Computed properties of PdRuSi (Amm2)

PdRuSi was modelled from PdNiSi (Amm2; itself made from Pd2Si by substitution) by replacing Ni by Ru.

How was it computed?
Structure relaxed by PBEsol in a DFT program. Relaxed separately: the machine-learned potential PET-OMat-S.

Computing times, on virtual CPUs of a shared Intel Xeon (Granite Rapids) server
Method | k-points | One run
PBEsol | 10×6×6 | 72 s on 2 CPUs
r2SCAN+rVV10 | 10×6×6 | 3.7 min on 1 CPU
PET-OMat-S | n/a | under 1 s on 1 CPU
One run is the wall time to compute the 9-atom cell from scratch, at fixed geometry with those k-points, plus any analysis of its bands, orbitals and charges, which differs between methods.

The cell's proportions changed by 27% as it relaxed. The density of states is a broadened average over interpolated bands, and can be 20% or more from the value at the Fermi level itself.

What does the calculation predict?
Method | Formation energy (eV/atom) | Volume per atom (Å³) | Density of states at E_F (states/eV per atom)
PBEsol | −0.469 | 13.67 | 0.57
PET-OMat-S | −0.417 | 14.17 | n/a

It has no band gap in PBEsol, and the states at the Fermi level are mainly Ru d and Pd d.

What is known of its stability?
At 0 K, PET-OMat-S finds almost no stiffness against one strain.

Where are the atoms?
data_PdRuSi
_symmetry_space_group_name_H-M 'Amm2'
_symmetry_Int_Tables_number 38
_cell_length_a 3.769
_cell_length_b 11.093
_cell_length_c 5.884
_cell_angle_alpha 90
_cell_angle_beta 90
_cell_angle_gamma 90
loop_
_atom_site_label
_atom_site_fract_x
_atom_site_fract_y
_atom_site_fract_z
Si1 0.5 0.3284 0.0195
Si2 0 0 0.9794
Ru1 0.5 0 0.7402
Ru2 0 0.302 0.2848
Pd1 0.5 0.1279 0.1351
Pd2 0 0 0.4017